Relaxed structures: HfSb

The crystal structure of HfSb was changed from P63/mmc to Cmcm, P4/nmm, rocksalt or R3m. The composition was held, and the atoms and the lattice relaxed within each structure's symmetry.

HfSb (Cmcm), relaxed in r2SCAN (VASP):
{"group": "Cmcm", "cell": {"a": 3.786, "b": 10.395, "c": 13.945}, "sites": [["Hf", "4c", 0, 0.1161, 0.75], ["Hf", "8f", 0, 0.4291, 0.608], ["Sb", "4c", 0, 0.1721, 0.25], ["Sb", "8f", 0, 0.142, 0.5491]]}

HfSb (Cmcm), relaxed in PBEsol (VASP):
{"group": "Cmcm", "cell": {"a": 3.728, "b": 10.319, "c": 13.875}, "sites": [["Hf", "4c", 0, 0.1123, 0.75], ["Hf", "8f", 0, 0.429, 0.6089], ["Sb", "4c", 0, 0.1755, 0.25], ["Sb", "8f", 0, 0.1427, 0.549]]}

HfSb (P4/nmm), relaxed in r2SCAN (VASP):
{"group": "P4/nmm", "origin": 2, "cell": {"a": 3.884, "c": 6.15}, "sites": [["Hf", "2c", 0.25, 0.25, 0.8405], ["Sb", "2c", 0.25, 0.25, 0.3184]]}

HfSb (P4/nmm), relaxed in PBEsol (VASP):
{"group": "P4/nmm", "origin": 2, "cell": {"a": 3.845, "c": 6.027}, "sites": [["Hf", "2c", 0.25, 0.25, 0.8441], ["Sb", "2c", 0.25, 0.25, 0.3286]]}

HfSb (Fm-3m), unstable to distortion according to a learned potential, relaxed in r2SCAN (VASP):
{"group": "Fm-3m", "cell": {"a": 5.787}, "sites": [["Hf", "4a", 0, 0, 0], ["Sb", "4b", 0, 0, 0.5]]}

HfSb (Fm-3m), unstable to distortion according to a learned potential, relaxed in PBEsol (VASP):
{"group": "Fm-3m", "cell": {"a": 5.737}, "sites": [["Hf", "4a", 0, 0, 0], ["Sb", "4b", 0, 0, 0.5]]}

HfSb (R3m), relaxed in r2SCAN (VASP):
{"group": "R3m", "cell": {"a": 3.992, "c": 21.065}, "sites": [["Hf", "3a", 0, 0, 0.0012], ["Hf", "3a", 0, 0, 0.1738], ["Sb", "3a", 0, 0, 0.4201], ["Sb", "3a", 0, 0, 0.5887]]}

HfSb (R3m), relaxed in PBEsol (VASP):
{"group": "R3m", "cell": {"a": 3.939, "c": 21.059}, "sites": [["Hf", "3a", 0, 0, 0.0012], ["Hf", "3a", 0, 0, 0.1739], ["Sb", "3a", 0, 0, 0.4203], ["Sb", "3a", 0, 0, 0.5884]]}
